Relaxed structures: IrN2

The amount of Nb in IrN2 was varied, by putting it in place of one Ir atom in cells of 72, 48 and 24 atoms. In each cell the atoms and the lattice relaxed.

IrN2 (P21/c), relaxed in HSE06 (our DFT code):
{"group": "P2_1/c", "cell": {"a": 4.801, "b": 4.872, "c": 4.842, "beta": 107.97}, "sites": [["Ir", "4e", 0.2322, 0.5003, 0.7198], ["N", "4e", 0.1847, 0.5966, 0.2998], ["N", "4e", 0.3246, 0.0866, 0.6582]]}

IrN2 (P21/c), relaxed in rev-vdW-DF2 (VASP):
{"group": "P2_1/c", "cell": {"a": 4.862, "b": 4.917, "c": 4.902, "beta": 108.06}, "sites": [["Ir", "4e", 0.2334, 0.5001, 0.7206], ["N", "4e", 0.1854, 0.5982, 0.2996], ["N", "4e", 0.325, 0.0873, 0.6585]]}

Nb substituting for Ir in IrN2 (P21/c), 4.17% Nb, relaxed in HSE06 (our DFT code):
72
Lattice="-6.3299 4.8904 4.5868 -6.3077 -4.8726 4.5988 1.8021 -0.0155 9.2326" pbc="T T T"
N -1.203 0.486 0.903
N -2.075 -0.408 1.565
Ir -2.271 0.021 3.582
N -0.309 -0.562 3.716
N -2.825 -2.006 3.873
N -4.985 -2.827 5.323
N -4.999 2.036 5.322
N -7.507 0.491 5.509
N -2.691 0.479 5.528
Ir -5.534 0.021 5.605
Ir -0.715 -0.012 5.63
Ir -7.889 -2.404 5.833
Ir -3.04 -2.435 5.899
Ir -3.054 2.447 5.898
Ir -7.861 2.454 5.879
N -5.886 -1.919 5.974
N -5.886 2.917 5.976
N -8.398 -0.402 6.153
N -3.578 -0.415 6.168
N -5.747 0.406 7.64
N -0.937 0.422 7.647
N -5.675 -4.617 7.68
N -3.442 -2.904 7.838
N -8.281 -2.804 7.842
Nb -6.297 -2.694 7.825
N -8.27 1.982 7.811
N -3.449 1.96 7.834
Ir -6.292 2.412 7.916
Ir -8.618 0.015 8.189
Ir -3.793 0 8.199
Ir 1.013 -0.001 8.217
N -6.615 -0.493 8.298
N -1.821 -0.475 8.296
N -9.192 -1.98 8.489
N -4.307 -2.003 8.486
N -4.335 2.845 8.484
N -6.507 2.013 9.931
N -1.725 2.015 9.949
N -6.507 -2.83 9.968
N -9.012 0.485 10.125
N -4.203 0.471 10.134
Ir -11.844 0.014 10.203
Ir -7.039 0 10.216
Ir -2.228 0.001 10.234
Ir -4.544 -2.438 10.495
Ir -4.566 2.435 10.506
N -7.385 -1.961 10.607
N -2.566 -1.971 10.599
N -7.391 2.912 10.584
N -2.594 2.91 10.6
N -9.895 -0.414 10.776
N -5.087 -0.423 10.782
N -5.1 4.458 10.785
N -7.246 0.429 12.242
N -2.431 0.433 12.257
N -4.949 -2.904 12.433
N -4.964 1.973 12.439
Ir -7.793 -2.431 12.532
Ir -2.974 -2.437 12.535
Ir -7.786 2.449 12.517
Ir -2.995 2.452 12.536
Ir -10.087 -0.019 12.805
Ir -5.298 0.006 12.801
N -8.123 -0.464 12.899
N -3.319 -0.464 12.906
N -5.833 -2.009 13.069
N -5.847 2.867 13.094
N -8.006 2.026 14.543
N -10.516 0.474 14.733
Ir -8.538 0.008 14.835
N -8.762 0.436 16.857
N -9.654 -0.455 17.499

Nb substituting for Ir in IrN2 (P21/c), 4.17% Nb, relaxed in PBEsol (our DFT code):
72
Lattice="-6.3661 4.8956 4.6095 -6.34 -4.8715 4.6201 1.7907 -0.015 9.2478" pbc="T T T"
N -1.211 0.495 0.908
N -2.087 -0.41 1.569
Ir -2.286 0.028 3.586
N -0.309 -0.581 3.722
N -2.846 -2.002 3.883
N -5.017 -2.825 5.346
N -5.028 2.036 5.346
N -7.548 0.503 5.535
N -2.712 0.493 5.542
Ir -5.562 0.024 5.633
Ir -0.722 -0.007 5.644
Ir -7.93 -2.399 5.864
Ir -3.066 -2.431 5.91
Ir -7.908 2.46 5.902
Ir -3.082 2.451 5.913
N -5.919 -1.915 5.999
N -5.92 2.926 6.001
N -8.442 -0.401 6.183
N -3.605 -0.415 6.183
N -5.706 -4.633 7.705
N -5.785 0.405 7.672
N -0.954 0.43 7.666
N -8.322 1.979 7.842
N -3.475 -2.908 7.86
N -8.346 -2.802 7.87
Nb -6.342 -2.708 7.862
N -3.479 1.954 7.857
Ir -6.331 2.409 7.95
Ir -8.673 0.02 8.218
Ir -3.828 0 8.217
Ir 0.996 0.001 8.227
N -6.654 -0.502 8.329
N -1.842 -0.481 8.316
N -9.249 -1.971 8.522
N -4.34 -1.998 8.506
N -4.37 2.849 8.508
N -6.554 -2.824 10.01
N -6.552 2.014 9.967
N -1.749 2.017 9.981
N -9.071 0.501 10.163
N -4.242 0.483 10.161
Ir -11.911 0.022 10.255
Ir -7.084 0.005 10.255
Ir -2.253 0.005 10.264
Ir -4.589 -2.435 10.516
Ir -4.61 2.44 10.532
N -2.595 -1.961 10.622
N -7.433 -1.949 10.646
N -7.441 2.927 10.62
N -2.625 2.922 10.628
N -9.957 -0.411 10.815
N -5.131 -0.423 10.811
N -5.143 4.46 10.814
N -7.297 0.439 12.283
N -2.464 0.442 12.288
N -4.994 -2.907 12.468
N -5.013 1.971 12.474
Ir -7.842 -2.426 12.582
Ir -3.007 -2.433 12.568
Ir -7.838 2.456 12.561
Ir -3.033 2.458 12.573
Ir -10.155 -0.015 12.847
Ir -5.348 0.01 12.834
N -8.179 -0.466 12.943
N -3.356 -0.469 12.939
N -5.878 -2.002 13.109
N -5.899 2.876 13.131
N -8.066 2.031 14.591
N -10.588 0.49 14.782
Ir -8.597 0.016 14.889
N -8.829 0.448 16.912
N -9.727 -0.456 17.556

Nb substituting for Ir in IrN2 (P21/c), 4.17% Nb, relaxed in r2SCAN (our DFT code):
72
Lattice="-6.3791 4.918 4.6209 -6.3564 -4.899 4.6323 1.811 -0.015 9.2936" pbc="T T T"
N -1.214 0.493 0.91
N -2.091 -0.411 1.575
Ir -2.291 0.023 3.604
N -0.308 -0.573 3.74
N -2.85 -2.017 3.898
N -5.024 -2.842 5.363
N -5.037 2.046 5.362
N -7.567 0.5 5.549
Ir -5.575 0.021 5.647
N -2.715 0.488 5.565
Ir -0.72 -0.011 5.67
Ir -7.948 -2.416 5.877
Ir -3.067 -2.447 5.936
Ir -7.924 2.468 5.92
Ir -3.081 2.46 5.937
N -5.931 -1.926 6.017
N -5.93 2.937 6.019
N -8.462 -0.405 6.198
N -3.609 -0.418 6.209
N -5.719 -4.643 7.735
N -5.793 0.41 7.698
N -0.946 0.428 7.701
N -3.475 -2.922 7.892
N -8.355 -2.821 7.896
Nb -6.35 -2.709 7.881
N -8.336 1.989 7.867
N -3.479 1.967 7.888
Ir -6.341 2.426 7.975
Ir -8.687 0.017 8.245
Ir -3.827 0 8.253
Ir 1.014 0.001 8.27
N -6.664 -0.5 8.357
N -1.836 -0.482 8.353
N -9.265 -1.989 8.548
N -4.343 -2.013 8.541
N -4.371 2.862 8.541
N -6.561 -2.844 10.041
N -6.559 2.024 10.002
N -1.74 2.026 10.022
N -9.086 0.495 10.197
N -4.241 0.48 10.203
Ir -11.935 0.014 10.28
Ir -7.094 0.001 10.289
Ir -2.247 0.001 10.307
Ir -4.586 -2.451 10.562
Ir -4.607 2.449 10.577
N -7.441 -1.968 10.681
N -2.588 -1.976 10.67
N -7.45 2.935 10.659
N -2.616 2.931 10.673
N -9.974 -0.417 10.851
N -5.131 -0.426 10.855
N -5.143 4.482 10.858
N -7.305 0.434 12.329
N -2.455 0.438 12.342
N -4.993 -2.923 12.519
N -5.009 1.98 12.525
Ir -7.853 -2.442 12.625
Ir -3 -2.448 12.621
Ir -7.847 2.465 12.606
Ir -3.023 2.468 12.624
Ir -10.17 -0.018 12.894
Ir -5.346 0.008 12.888
N -8.189 -0.47 12.99
N -3.348 -0.471 12.994
N -5.88 -2.018 13.16
N -5.898 2.885 13.184
N -8.071 2.038 14.647
N -10.602 0.484 14.836
Ir -8.607 0.009 14.942
N -8.834 0.443 16.976
N -9.732 -0.462 17.622

Nb substituting for Ir in IrN2 (P21/c), 6.25% Nb, relaxed in HSE06 (our DFT code):
48
Lattice="-3.3308 4.9054 -4.6367 3.2966 4.8674 4.6214 6.3246 -0.0152 -4.5935" pbc="T T T"
N 3.628 5.148 -6.151
Nb 3.001 7.069 -5.993
Ir 0.723 4.915 -5.646
Ir 5.55 4.855 -5.616
N 2.685 4.33 -5.516
N 4.997 2.846 -5.358
N 4.994 7.764 -5.331
N 2.794 2.014 -3.888
N 2.792 6.944 -3.853
N 5.124 0.469 -3.69
N 5.12 5.348 -3.684
N 0.304 5.378 -3.699
Ir -2.533 4.901 -3.62
Ir 2.28 4.885 -3.599
Ir 4.74 2.45 -3.359
Ir -0.046 2.455 -3.332
Ir -0.069 7.349 -3.325
Ir 4.757 7.325 -3.325
N 1.924 2.914 -3.236
N 6.742 2.937 -3.209
N 1.914 7.812 -3.215
N 6.741 7.778 -3.223
N -0.578 4.474 -3.059
N 4.225 4.458 -3.04
N 4.214 9.35 -3.043
N 2.089 0.439 -1.562
N 2.066 5.323 -1.578
N 6.88 5.27 -1.547
N -0.445 1.973 -1.406
N -0.462 6.878 -1.383
N 4.35 6.854 -1.385
N 4.347 2.061 -1.346
Ir 1.526 2.457 -1.296
Ir 1.517 7.344 -1.292
Ir 6.325 7.28 -1.283
Ir 4.008 4.883 -1.004
Ir 8.839 4.863 -0.989
N 1.186 4.425 -0.924
N 6.01 4.372 -0.889
N 1.164 9.316 -0.933
N 3.434 2.885 -0.7
N 3.47 7.756 -0.734
N 1.318 2.048 0.728
N 1.307 6.911 0.726
N 3.61 5.354 0.932
Ir 0.773 4.896 1.018
Ir 5.584 4.872 1.027
N 2.722 4.461 1.583

Nb substituting for Ir in IrN2 (P21/c), 6.25% Nb, relaxed in PBEsol (our DFT code):
48
Lattice="-3.337 4.9076 -4.6354 3.2961 4.8691 4.6242 6.3602 -0.0214 -4.6159" pbc="T T T"
N 3.658 5.127 -6.171
Nb 3.014 7.05 -5.995
Ir 0.736 4.921 -5.665
Ir 5.578 4.849 -5.642
N 2.714 4.308 -5.533
N 5.029 2.84 -5.376
N 5.02 7.763 -5.354
N 2.817 2.01 -3.894
N 2.804 6.949 -3.855
N 5.152 0.471 -3.708
N 0.31 5.392 -3.708
N 5.145 5.354 -3.701
Ir -2.536 4.904 -3.612
Ir 2.302 4.889 -3.607
Ir 4.766 2.448 -3.371
Ir -0.043 2.458 -3.344
Ir 4.772 7.324 -3.348
Ir -0.07 7.353 -3.333
N 1.94 2.923 -3.246
N 6.776 2.934 -3.226
N 1.925 7.823 -3.219
N 6.771 7.779 -3.241
N -0.575 4.473 -3.067
N 4.248 4.452 -3.054
N 4.23 9.347 -3.058
N 2.101 0.444 -1.568
N 2.075 5.332 -1.58
N 6.906 5.263 -1.557
N -0.447 1.964 -1.407
N 4.349 2.058 -1.362
N 4.363 6.848 -1.395
N -0.469 6.876 -1.382
Ir 1.534 2.46 -1.297
Ir 1.525 7.348 -1.289
Ir 6.352 7.27 -1.291
Ir 4.019 4.884 -1.019
Ir 8.869 4.857 -1.014
N 1.19 4.42 -0.926
N 6.036 4.357 -0.9
N 1.168 9.311 -0.931
N 3.443 2.889 -0.713
N 3.48 7.761 -0.742
N 1.318 2.049 0.73
N 1.307 6.909 0.732
N 3.616 5.365 0.926
Ir 0.774 4.898 1.026
Ir 5.604 4.872 1.022
N 2.725 4.458 1.578

Nb substituting for Ir in IrN2 (P21/c), 6.25% Nb, relaxed in r2SCAN (our DFT code):
48
Lattice="-3.3532 4.9321 -4.6648 3.3181 4.8949 4.6509 6.3738 -0.0164 -4.6273" pbc="T T T"
N 3.658 5.174 -6.193
Nb 3.023 7.106 -6.032
Ir 0.729 4.944 -5.686
Ir 5.591 4.881 -5.658
N 2.713 4.345 -5.555
N 5.038 2.86 -5.395
N 5.032 7.806 -5.371
N 2.819 2.024 -3.911
N 2.814 6.983 -3.876
N 5.163 0.474 -3.717
N 0.306 5.414 -3.724
N 5.158 5.382 -3.711
Ir -2.548 4.926 -3.639
Ir 2.302 4.912 -3.621
Ir -0.046 2.468 -3.357
Ir 4.778 2.463 -3.382
Ir 4.79 7.364 -3.354
N 1.942 2.934 -3.258
Ir -0.07 7.389 -3.349
N 6.795 2.956 -3.233
N 6.794 7.823 -3.248
N 1.932 7.859 -3.236
N -0.581 4.497 -3.081
N 4.259 4.48 -3.062
N 4.245 9.4 -3.066
N 2.105 0.443 -1.572
N 6.931 5.299 -1.556
N 2.082 5.355 -1.586
N -0.449 1.978 -1.414
N 4.371 2.069 -1.359
N -0.468 6.913 -1.391
N 4.381 6.888 -1.395
Ir 1.539 2.472 -1.303
Ir 6.374 7.319 -1.29
Ir 1.531 7.386 -1.298
Ir 4.036 4.911 -1.015
Ir 8.902 4.889 -1.002
N 1.195 4.446 -0.93
N 6.058 4.391 -0.897
N 1.175 9.362 -0.937
N 3.458 2.902 -0.71
N 3.495 7.799 -0.74
N 1.328 2.059 0.735
N 1.317 6.947 0.734
N 3.633 5.389 0.937
Ir 0.779 4.923 1.027
Ir 5.626 4.898 1.033
N 2.74 4.484 1.59

Nb substituting for Ir in IrN2 (P21/c), 12.5% Nb, relaxed in HSE06 (our DFT code):
24
Lattice="3.3337 -0.0407 4.6434 -4.8782 4.9425 -0.0388 -4.7975 -4.8617 -0.0116" pbc="T T T"
N -3.482 -2.814 0.728
N -3.575 2.111 0.722
N -6.025 0.543 0.894
N -1.2 0.494 0.904
Ir -4.05 0.049 1.003
Ir -8.871 0.078 0.974
Ir -1.607 2.495 1.214
Ir -1.533 -2.429 1.304
N -4.391 -1.902 1.375
N -4.436 2.969 1.375
N -6.914 -0.362 1.524
N -2.082 -0.395 1.566
N -4.243 0.462 3.039
N 0.653 0.261 3.095
N -1.932 -2.893 3.232
N -1.986 2.094 3.238
Nb -0.006 2.178 3.242
Ir -4.829 2.474 3.311
Ir -2.261 0.04 3.58
Ir 2.568 -0.049 3.635
N -0.3 -0.552 3.73
N -5.107 -0.444 3.695
N -2.799 -1.972 3.858
N -2.898 2.906 3.892

Nb substituting for Ir in IrN2 (P21/c), 12.5% Nb, relaxed in PBEsol (our DFT code):
24
Lattice="3.3355 -0.0421 4.6413 -4.9038 4.9511 -0.0237 -4.8091 -4.8567 -0.0035" pbc="T T T"
N -3.494 -2.808 0.739
N -3.593 2.122 0.744
N -1.209 0.506 0.907
N -6.05 0.565 0.905
Ir -8.903 0.095 1.003
Ir -4.06 0.06 1.017
Ir -1.62 2.502 1.22
Ir -1.543 -2.425 1.302
N -4.406 -1.891 1.386
N -4.458 2.983 1.391
N -6.942 -0.352 1.539
N -2.092 -0.395 1.568
N 0.653 0.25 3.097
N -4.268 0.472 3.058
N -1.949 -2.891 3.239
N -2.022 2.097 3.243
Nb -0.022 2.168 3.259
Ir -4.859 2.48 3.334
Ir 2.567 -0.049 3.628
Ir -2.279 0.051 3.581
N -0.302 -0.567 3.734
N -5.131 -0.444 3.714
N -2.815 -1.963 3.867
N -2.925 2.916 3.901

Nb substituting for Ir in IrN2 (P21/c), 12.5% Nb, relaxed in r2SCAN (our DFT code):
24
Lattice="3.3542 -0.0402 4.6702 -4.9139 4.9705 -0.034 -4.8317 -4.8884 -0.009" pbc="T T T"
N -3.506 -2.829 0.736
N -3.6 2.124 0.735
N -1.212 0.501 0.911
N -6.071 0.553 0.903
Ir -8.933 0.079 0.989
Ir -4.077 0.051 1.015
Ir -1.619 2.51 1.223
Ir -1.547 -2.443 1.31
N -4.422 -1.908 1.386
N -4.465 2.988 1.387
N -6.965 -0.364 1.537
N -2.097 -0.399 1.576
N 0.655 0.263 3.116
N -4.278 0.468 3.066
N -1.951 -2.91 3.254
N -2.012 2.103 3.259
Nb -0.01 2.19 3.263
Ir -4.865 2.49 3.339
Ir -2.284 0.042 3.601
N -5.144 -0.449 3.724
Ir 2.581 -0.048 3.654
N -0.301 -0.562 3.753
N -2.822 -1.983 3.884
N -2.922 2.924 3.916

Nb substituting for Ir in IrN2 (P21/c), 12.5% Nb, relaxed in rev-vdW-DF2 (VASP):
24
Lattice="3.3674 -0.0408 4.6865 -4.9431 4.9909 -0.0276 -4.8501 -4.8983 -0.0088" pbc="T T T"
N -3.523 -2.834 0.742
N -3.623 2.139 0.741
N -1.22 0.509 0.915
N -6.102 0.567 0.91
Ir -8.974 0.093 1.002
Ir -4.093 0.058 1.022
Ir -1.632 2.522 1.231
Ir -1.556 -2.446 1.312
N -4.44 -1.912 1.401
N -4.489 3.005 1.398
N -6.998 -0.358 1.547
N -2.107 -0.399 1.581
N 0.657 0.265 3.126
N -4.3 0.475 3.081
N -1.965 -2.915 3.267
N -2.028 2.118 3.276
Nb -0.019 2.194 3.291
Ir -4.893 2.5 3.36
Ir -2.296 0.049 3.612
N -5.167 -0.453 3.739
Ir 2.591 -0.049 3.662
N -0.3 -0.567 3.765
N -2.841 -1.982 3.896
N -2.943 2.94 3.933

Nb substituting for Ir in IrN2 (P21/c), 12.5% Nb, relaxed in r2SCAN+D3(BJ)-ATM+SOC (our DFT code):
24
Lattice="3.3522 -0.0403 4.6667 -4.9095 4.963 -0.0352 -4.8272 -4.8807 -0.0101" pbc="T T T"
N -3.502 -2.825 0.735
N -3.595 2.12 0.733
N -1.211 0.502 0.91
N -6.065 0.554 0.901
Ir -8.923 0.08 0.987
Ir -4.072 0.052 1.014
Ir -1.618 2.507 1.222
Ir -1.546 -2.438 1.308
N -4.417 -1.904 1.384
N -4.461 2.984 1.385
N -6.958 -0.362 1.535
N -2.095 -0.397 1.573
N 0.657 0.262 3.113
N -4.272 0.466 3.062
N -1.95 -2.907 3.249
N -2.009 2.099 3.255
Nb -0.009 2.188 3.26
Ir -4.86 2.484 3.335
Ir -2.282 0.043 3.597
N -0.299 -0.561 3.75
N -5.138 -0.451 3.719
Ir 2.58 -0.049 3.65
N -2.821 -1.978 3.88
N -2.92 2.919 3.912
